Relaxed structures: In7GaAs4Bi4

A uniaxial stress strained In7GaAs4Bi4 along [010]. Positive strain is tensile. Indices refer to the conventional cell of the ordered crystal (Pm). The atoms and the rest of the lattice relaxed, so that the only stress is the imposed one.

In7GaAs4Bi4 (Pm), -1% uniaxial strain along [010], relaxed in r2SCAN (VASP):
{"group": "Pm", "cell": {"a": 7.84, "b": 4.459, "c": 15.032, "beta": 99.8}, "sites": [["As", "1a", 0.1752, 0, 0.5495], ["As", "1a", 0.4319, 0, 0.307], ["As", "1a", 0.6877, 0, 0.0684], ["As", "1b", 0.1919, 0.5, 0.0693], ["Bi", "1a", 0.9505, 0, 0.8203], ["Bi", "1b", 0.4311, 0.5, 0.8159], ["Bi", "1b", 0.6961, 0.5, 0.5554], ["Bi", "1b", 0.9435, 0.5, 0.3188], ["Ga", "1b", 0.0162, 0.5, 0.5028], ["In", "1a", 0.0067, 0, 0.0172], ["In", "1a", 0.245, 0, 0.7291], ["In", "1a", 0.4796, 0, 0.487], ["In", "1a", 0.7328, 0, 0.249], ["In", "1b", 0.2623, 0.5, 0.2474], ["In", "1b", 0.5023, 0.5, 0.0135], ["In", "1b", 0.7471, 0.5, 0.7494]]}

In7GaAs4Bi4 (Pm), -1% uniaxial strain along [010], relaxed in PBEsol (VASP):
{"group": "Pm", "cell": {"a": 7.816, "b": 4.427, "c": 15.009, "beta": 99.78}, "sites": [["As", "1a", 0.1765, 0, 0.5488], ["As", "1a", 0.4324, 0, 0.3069], ["As", "1a", 0.6889, 0, 0.0681], ["As", "1b", 0.1921, 0.5, 0.0691], ["Bi", "1a", 0.9514, 0, 0.8207], ["Bi", "1b", 0.429, 0.5, 0.8176], ["Bi", "1b", 0.6975, 0.5, 0.5558], ["Bi", "1b", 0.9439, 0.5, 0.3191], ["Ga", "1b", 0.0171, 0.5, 0.5028], ["In", "1a", 0.0069, 0, 0.0176], ["In", "1a", 0.244, 0, 0.7277], ["In", "1a", 0.4799, 0, 0.4862], ["In", "1a", 0.7326, 0, 0.2484], ["In", "1b", 0.2616, 0.5, 0.2471], ["In", "1b", 0.5026, 0.5, 0.0152], ["In", "1b", 0.7435, 0.5, 0.749]]}

In7GaAs4Bi4 (Pm), -0.5% uniaxial strain along [010], relaxed in r2SCAN (VASP):
{"group": "Pm", "cell": {"a": 7.822, "b": 4.482, "c": 15.027, "beta": 99.92}, "sites": [["As", "1a", 0.1748, 0, 0.5494], ["As", "1a", 0.4316, 0, 0.3069], ["As", "1a", 0.6873, 0, 0.0682], ["As", "1b", 0.1915, 0.5, 0.0692], ["Bi", "1a", 0.9505, 0, 0.8204], ["Bi", "1b", 0.431, 0.5, 0.8158], ["Bi", "1b", 0.6953, 0.5, 0.5553], ["Bi", "1b", 0.9432, 0.5, 0.3187], ["Ga", "1b", 0.0162, 0.5, 0.503], ["In", "1a", 0.0068, 0, 0.0175], ["In", "1a", 0.2459, 0, 0.7291], ["In", "1a", 0.4796, 0, 0.487], ["In", "1a", 0.7332, 0, 0.2491], ["In", "1b", 0.2626, 0.5, 0.2474], ["In", "1b", 0.5024, 0.5, 0.0137], ["In", "1b", 0.748, 0.5, 0.7494]]}

In7GaAs4Bi4 (Pm), -0.5% uniaxial strain along [010], relaxed in PBEsol (VASP):
{"group": "Pm", "cell": {"a": 7.796, "b": 4.449, "c": 15.003, "beta": 99.93}, "sites": [["As", "1a", 0.1762, 0, 0.5487], ["As", "1a", 0.4323, 0, 0.3069], ["As", "1a", 0.688, 0, 0.068], ["As", "1b", 0.1914, 0.5, 0.0691], ["Bi", "1a", 0.951, 0, 0.8207], ["Bi", "1b", 0.4287, 0.5, 0.8173], ["Bi", "1b", 0.6972, 0.5, 0.5557], ["Bi", "1b", 0.9439, 0.5, 0.3189], ["Ga", "1b", 0.0175, 0.5, 0.5028], ["In", "1a", 0.0066, 0, 0.0178], ["In", "1a", 0.2447, 0, 0.7278], ["In", "1a", 0.4803, 0, 0.4864], ["In", "1a", 0.7331, 0, 0.2485], ["In", "1b", 0.2624, 0.5, 0.2472], ["In", "1b", 0.5021, 0.5, 0.0151], ["In", "1b", 0.7446, 0.5, 0.7491]]}

In7GaAs4Bi4 (Pm), +0.5% uniaxial strain along [010], relaxed in r2SCAN (VASP):
{"group": "Pm", "cell": {"a": 7.79, "b": 4.527, "c": 15.014, "beta": 100.15}, "sites": [["As", "1a", 0.175, 0, 0.5494], ["As", "1a", 0.4309, 0, 0.3066], ["As", "1a", 0.687, 0, 0.068], ["As", "1b", 0.191, 0.5, 0.0688], ["Bi", "1a", 0.9486, 0, 0.8203], ["Bi", "1b", 0.4294, 0.5, 0.8159], ["Bi", "1b", 0.6952, 0.5, 0.5549], ["Bi", "1b", 0.9429, 0.5, 0.3186], ["Ga", "1b", 0.0177, 0.5, 0.5031], ["In", "1a", 0.0074, 0, 0.018], ["In", "1a", 0.2459, 0, 0.7294], ["In", "1a", 0.4805, 0, 0.4869], ["In", "1a", 0.734, 0, 0.2493], ["In", "1b", 0.2633, 0.5, 0.2474], ["In", "1b", 0.5032, 0.5, 0.0143], ["In", "1b", 0.7478, 0.5, 0.7493]]}

In7GaAs4Bi4 (Pm), +0.5% uniaxial strain along [010], relaxed in PBEsol (VASP):
{"group": "Pm", "cell": {"a": 7.764, "b": 4.494, "c": 14.97, "beta": 100.14}, "sites": [["As", "1a", 0.1749, 0, 0.5484], ["As", "1a", 0.4315, 0, 0.3067], ["As", "1a", 0.6873, 0, 0.0676], ["As", "1b", 0.1909, 0.5, 0.0689], ["Bi", "1a", 0.9506, 0, 0.8204], ["Bi", "1b", 0.428, 0.5, 0.8169], ["Bi", "1b", 0.696, 0.5, 0.5558], ["Bi", "1b", 0.9431, 0.5, 0.3186], ["Ga", "1b", 0.0172, 0.5, 0.503], ["In", "1a", 0.0076, 0, 0.0179], ["In", "1a", 0.2459, 0, 0.728], ["In", "1a", 0.4808, 0, 0.4867], ["In", "1a", 0.7338, 0, 0.2487], ["In", "1b", 0.2633, 0.5, 0.2475], ["In", "1b", 0.5028, 0.5, 0.0151], ["In", "1b", 0.7462, 0.5, 0.7499]]}

In7GaAs4Bi4 (Pm), +1% uniaxial strain along [010], relaxed in r2SCAN (VASP):
{"group": "Pm", "cell": {"a": 7.775, "b": 4.549, "c": 15.007, "beta": 100.29}, "sites": [["As", "1a", 0.1748, 0, 0.5493], ["As", "1a", 0.4306, 0, 0.3065], ["As", "1a", 0.6868, 0, 0.068], ["As", "1b", 0.1907, 0.5, 0.0687], ["Bi", "1a", 0.9483, 0, 0.82], ["Bi", "1b", 0.4291, 0.5, 0.8158], ["Bi", "1b", 0.6948, 0.5, 0.5548], ["Bi", "1b", 0.9427, 0.5, 0.3186], ["Ga", "1b", 0.0178, 0.5, 0.5033], ["In", "1a", 0.0076, 0, 0.0179], ["In", "1a", 0.2465, 0, 0.7295], ["In", "1a", 0.4808, 0, 0.487], ["In", "1a", 0.7343, 0, 0.2494], ["In", "1b", 0.2636, 0.5, 0.2475], ["In", "1b", 0.5033, 0.5, 0.0143], ["In", "1b", 0.7484, 0.5, 0.7495]]}

In7GaAs4Bi4 (Pm), +1% uniaxial strain along [010], relaxed in PBEsol (VASP):
{"group": "Pm", "cell": {"a": 7.747, "b": 4.516, "c": 14.948, "beta": 100.23}, "sites": [["As", "1a", 0.1744, 0, 0.5483], ["As", "1a", 0.4308, 0, 0.3065], ["As", "1a", 0.6871, 0, 0.0674], ["As", "1b", 0.1905, 0.5, 0.0686], ["Bi", "1a", 0.9503, 0, 0.8202], ["Bi", "1b", 0.4278, 0.5, 0.8166], ["Bi", "1b", 0.695, 0.5, 0.5556], ["Bi", "1b", 0.9425, 0.5, 0.3185], ["Ga", "1b", 0.0172, 0.5, 0.5033], ["In", "1a", 0.008, 0, 0.0179], ["In", "1a", 0.247, 0, 0.7283], ["In", "1a", 0.481, 0, 0.4869], ["In", "1a", 0.7341, 0, 0.2489], ["In", "1b", 0.2635, 0.5, 0.2476], ["In", "1b", 0.5033, 0.5, 0.015], ["In", "1b", 0.7474, 0.5, 0.7503]]}

In7GaAs4Bi4 (Pm), +1% uniaxial strain along [010], other dimensions held, relaxed in r2SCAN (VASP):
{"group": "Pm", "cell": {"a": 7.805, "b": 4.549, "c": 15.02, "beta": 100.03}, "sites": [["As", "1a", 0.174, 0, 0.5492], ["As", "1a", 0.4309, 0, 0.3066], ["As", "1a", 0.6874, 0, 0.0679], ["As", "1b", 0.1915, 0.5, 0.0689], ["Bi", "1a", 0.9483, 0, 0.8201], ["Bi", "1b", 0.429, 0.5, 0.8156], ["Bi", "1b", 0.6941, 0.5, 0.555], ["Bi", "1b", 0.9425, 0.5, 0.3183], ["Ga", "1b", 0.0164, 0.5, 0.503], ["In", "1a", 0.0085, 0, 0.018], ["In", "1a", 0.2464, 0, 0.7294], ["In", "1a", 0.4802, 0, 0.4872], ["In", "1a", 0.7343, 0, 0.2493], ["In", "1b", 0.264, 0.5, 0.2476], ["In", "1b", 0.504, 0.5, 0.0143], ["In", "1b", 0.7484, 0.5, 0.7496]]}

In7GaAs4Bi4 (Pm), +1% uniaxial strain along [010], other dimensions held, relaxed in PBEsol (VASP):
{"group": "Pm", "cell": {"a": 7.78, "b": 4.516, "c": 14.987, "beta": 100.03}, "sites": [["As", "1a", 0.1746, 0, 0.5485], ["As", "1a", 0.4311, 0, 0.3066], ["As", "1a", 0.6875, 0, 0.0676], ["As", "1b", 0.1911, 0.5, 0.0688], ["Bi", "1a", 0.9499, 0, 0.8203], ["Bi", "1b", 0.4278, 0.5, 0.8166], ["Bi", "1b", 0.6953, 0.5, 0.5556], ["Bi", "1b", 0.9426, 0.5, 0.3184], ["Ga", "1b", 0.0171, 0.5, 0.503], ["In", "1a", 0.0083, 0, 0.018], ["In", "1a", 0.2462, 0, 0.7283], ["In", "1a", 0.4808, 0, 0.4868], ["In", "1a", 0.7339, 0, 0.2489], ["In", "1b", 0.2635, 0.5, 0.2475], ["In", "1b", 0.5035, 0.5, 0.0151], ["In", "1b", 0.7467, 0.5, 0.7499]]}
